Tetragonal LaPt2Sn2 from first principles

The starting structure is a calculated one from the Alexandria database (agm002946903).

How was it computed?
Our DFT code relaxed the cell in r2SCAN, with our DFT code's soft PAW datasets, plane waves to 500 eV, Gaussian smearing of 0.1 eV. A copy was also relaxed with PBEsol (our DFT code).

Computing times, on virtual CPUs of a shared AMD EPYC server
Method | k-points | One run
r2SCAN (our DFT code) | 9×9×9 | 36 s on 1 CPU
PBEsol (our DFT code) | 9×9×9 | 31 s on 1 CPU
r2SCAN+SOC (VASP) | 9×9×9 | not given
MS-PBEl (VASP) | 9×9×9 | not given
HSE06 (our DFT code) | 7×7×7 | 41 s on 4 CPUs
One run is the wall time to compute the 5-atom cell from scratch, at fixed geometry with those k-points, plus any analysis of its bands, orbitals and charges, which differs between methods.

The plasma energy is the unscreened one, from the bands' slopes on the Fermi surface, which was sampled on a fine grid of its own, and not on the k-mesh. It is not the plasmon's energy, which is shifted by transitions between bands. Among metals that have been measured, Drude fits to optical data mostly come within 10% of such values for simple and noble metals. They are up to about 40% lower for transition metals and their compounds, and lower still for strongly correlated ones. The mean over directions is a root mean square, and can be far from the value in any one direction: here the values in the basal plane and along c differ by a factor of up to 1.7. Spin-orbit coupling can matter with Pt: in tests on metals with 5d elements, it lowered the plasma energy by 5% typically and 17% at most. The resistivity is only the part that phonons cause in a perfect, ordered crystal, by the Boltzmann equation with harmonic phonons and no thermal expansion. In tests, half of 74 compounds measured 1.1 to 2 times r2SCAN's value, or 1.2 to 2.1 times PBEsol's, in part from their defects. A quarter measured more, carbides often several times as much, and a few about a third less than was computed. Spin-orbit coupling is left out, and can matter with Pt: in tests with Ta, W, Re, Ir and Pt, leaving it out put the resistivity 4 to 36% low. The mean over directions is the inverse of the mean conductivity, and is near a polycrystal's value.

What does the calculation predict?
Property | r2SCAN | PBEsol
Formation energy (eV/atom) | −0.915 | −0.853
Volume per atom (Å³) | 22.83 | 22.35
Resistivity from phonons at 300 K (mean over directions), in μΩ cm | 15.7 | 16.2
Drude plasma energy (mean over directions), in eV | 5.39 | 5.31

It has no band gap in r2SCAN. It has none in HSE06 either.

What is known of its stability?
At 0 K, r2SCAN finds no imaginary vibration in a supercell of 135 atoms, though the machine-learned potential MACE-MPA-0 finds a vibration that is very soft or unstable.

Where are the atoms?
{"space_group": "I4/mmm (No. 139)", "abc_angstrom": [4.609, 4.609, 10.75], "angles": [90, 90, 90], "sites": [["Sn", "4d", 0, 0.5, 0.25], ["La", "2a", 0, 0, 0], ["Pt", "4e", 0, 0, 0.3758]]}